Crystal record: Zr3IrCoNiAl3 (P-62c)

Zr3IrCoNiAl3 was modelled from Zr3IrCoNiAl3 (P-6) by rearranging the Co and Ir atoms into a pattern of space group P-62c.

Method
The geometry is from r2SCAN (VASP, 450 eV cutoff) under symmetry constraints. Single-point runs followed with LDA (GPAW). Values from PBEsol (VASP) and the machine-learned potential SevenNet-0 follow a separate relaxation.

Computing times, on virtual CPUs of a shared AMD EPYC server
Method | k-points | One run
r2SCAN (VASP) | 4×5×5 | not given
r2SCAN (GPAW) | 4×5×5 | 23 min on 8 CPUs
PBEsol (VASP) | 4×5×5 | not given
LDA (GPAW) | 4×5×5 | 18 min on 4 CPUs
r2SCAN+rVV10 (VASP) | 4×5×5 | not given
mBEEF (VASP) | 4×5×5 | not given
SevenNet-0 | n/a | under 1 s on 1 CPU
One run is the wall time to compute the 18-atom cell from scratch, at fixed geometry with those k-points, plus any analysis of its bands, orbitals and charges, which differs between methods.

The properties listed below are for a state with no moment on Co or Ni. The density of states is a broadened average over interpolated bands, and can be 20% or more from the value at the Fermi level itself.

Structure
Hexagonal, P-62c (No. 190), with a = 7.036 Å, c = 6.832 Å
Al 6h (0.2508, 0.0058, 1/4)
Co 2d (2/3, 1/3, 1/4)
Ir 2c (1/3, 2/3, 1/4)
Ni 2a (0, 0, 0)
Zr 6g (0, 0.5916, 0)

Properties
Property | Method and value
Formation energy (eV/atom) | r2SCAN gives −0.759, PBEsol gives −0.735, SevenNet-0 gives −0.727
Volume per atom (Å³) | r2SCAN gives 16.27, PBEsol gives 16.01, SevenNet-0 gives 16.59
Bulk modulus (GPa) | SevenNet-0 gives 139
Density of states within 0.4 eV of E_F (states/eV per atom) | r2SCAN gives 0.49, PBEsol gives 0.54, LDA gives 0.55

It has no band gap in r2SCAN.

Stability
At 0 K, SevenNet-0 finds it unstable, with imaginary vibration at the zone centre (down to 46i cm⁻¹). In r2SCAN another ordering, of space group P-6, lies 5 meV/atom lower.